Relaxed structures: Li2CdPb

In Li2CdPb, every Cd atom was replaced by Na, Mg or In. Each began in the structure of Li2CdPb, and the atoms and the lattice relaxed within its symmetry.

Li2CdPb (Fm-3m), relaxed in PBE (GPAW):
{"group": "Fm-3m", "cell": {"a": 6.856}, "sites": [["Cd", "4a", 0, 0, 0], ["Li", "8c", 0.25, 0.25, 0.25], ["Pb", "4b", 0, 0, 0.5]]}

Li2NaPb (Fm-3m), relaxed in PBE (GPAW):
{"group": "Fm-3m", "cell": {"a": 7.034}, "sites": [["Li", "8c", 0.25, 0.25, 0.25], ["Na", "4a", 0, 0, 0], ["Pb", "4b", 0, 0, 0.5]]}

Li2NaPb (Fm-3m), relaxed in r2SCAN (GPAW):
{"group": "Fm-3m", "cell": {"a": 6.992}, "sites": [["Li", "8c", 0.25, 0.25, 0.25], ["Na", "4a", 0, 0, 0], ["Pb", "4b", 0, 0, 0.5]]}

Li2MgPb (Fm-3m), relaxed in PBE (GPAW):
{"group": "Fm-3m", "cell": {"a": 6.824}, "sites": [["Li", "8c", 0.25, 0.25, 0.25], ["Mg", "4a", 0, 0, 0], ["Pb", "4b", 0, 0, 0.5]]}

Li2MgPb (Fm-3m), relaxed in r2SCAN (GPAW):
{"group": "Fm-3m", "cell": {"a": 6.779}, "sites": [["Li", "8c", 0.25, 0.25, 0.25], ["Mg", "4a", 0, 0, 0], ["Pb", "4b", 0, 0, 0.5]]}

Li2InPb (Fm-3m), unstable to distortion according to a learned potential, relaxed in PBE (GPAW):
{"group": "Fm-3m", "cell": {"a": 6.966}, "sites": [["In", "4a", 0, 0, 0], ["Li", "8c", 0.25, 0.25, 0.25], ["Pb", "4b", 0, 0, 0.5]]}

Li2MgPb (Fm-3m), held on the lattice of Li2CdPb, relaxed in PBE (GPAW):
{"group": "Fm-3m", "cell": {"a": 6.856}, "sites": [["Li", "8c", 0.25, 0.25, 0.25], ["Mg", "4a", 0, 0, 0], ["Pb", "4b", 0, 0, 0.5]]}

Li2MgPb (Fm-3m), held on the lattice of Li2CdPb, relaxed in r2SCAN (GPAW):
{"group": "Fm-3m", "cell": {"a": 6.805}, "sites": [["Li", "8c", 0.25, 0.25, 0.25], ["Mg", "4a", 0, 0, 0], ["Pb", "4b", 0, 0, 0.5]]}
